Relaxed structures: WSiO4

In WSiO4 at 1.5 GPa, every Si atom was replaced by C or Ge. Each began in the structure of WSiO4, and the atoms and the lattice relaxed at 1.5 GPa within its symmetry.

WSiO4 (F-43m), at 1.5 GPa, relaxed in PBEsol (GPAW):
{"group": "F-43m", "cell": {"a": 8.077}, "sites": [["O", "16e", 0.1339, 0.1339, 0.6339], ["Si", "4d", 0.25, 0.25, 0.75], ["W", "4b", 0, 0, 0.5]]}

WCO4 (F-43m), at 1.5 GPa, relaxed in PBEsol (GPAW):
{"group": "F-43m", "cell": {"a": 7.484}, "sites": [["C", "4d", 0.25, 0.25, 0.75], ["O", "16e", 0.1442, 0.1442, 0.6442], ["W", "4b", 0, 0, 0.5]]}

WGeO4 (F-43m), at 1.5 GPa, relaxed in PBEsol (GPAW):
{"group": "F-43m", "cell": {"a": 8.943}, "sites": [["Ge", "4d", 0.25, 0.25, 0.75], ["O", "16e", 0.1145, 0.1145, 0.6145], ["W", "4b", 0, 0, 0.5]]}
